Relaxed structures: TaN

In TaN, every Ta atom was replaced by V, Nb or W. Each began in the structure of TaN, and the atoms and the lattice relaxed within its symmetry.

TaN (P-6m2), relaxed in RPBE+SOC (VASP):
{"group": "P-6m2", "cell": {"a": 2.967, "c": 2.914}, "sites": [["N", "1e", "2/3", "1/3", 0], ["Ta", "1b", 0, 0, 0.5]]}

VN (P-6m2), relaxed in RPBE+SOC (VASP):
{"group": "P-6m2", "cell": {"a": 2.759, "c": 2.663}, "sites": [["N", "1e", "2/3", "1/3", 0], ["V", "1b", 0, 0, 0.5]]}

NbN (P-6m2), relaxed in RPBE+SOC (VASP):
{"group": "P-6m2", "cell": {"a": 2.973, "c": 2.894}, "sites": [["N", "1e", "2/3", "1/3", 0], ["Nb", "1b", 0, 0, 0.5]]}

WN (P-6m2), relaxed in RPBE+SOC (VASP):
{"group": "P-6m2", "cell": {"a": 2.885, "c": 2.926}, "sites": [["N", "1e", "2/3", "1/3", 0], ["W", "1b", 0, 0, 0.5]]}

VN (P-6m2), held on the lattice of TaN, relaxed in RPBE+SOC (VASP):
{"group": "P-6m2", "cell": {"a": 2.967, "c": 2.914}, "sites": [["N", "1e", "2/3", "1/3", 0], ["V", "1b", 0, 0, 0.5]]}
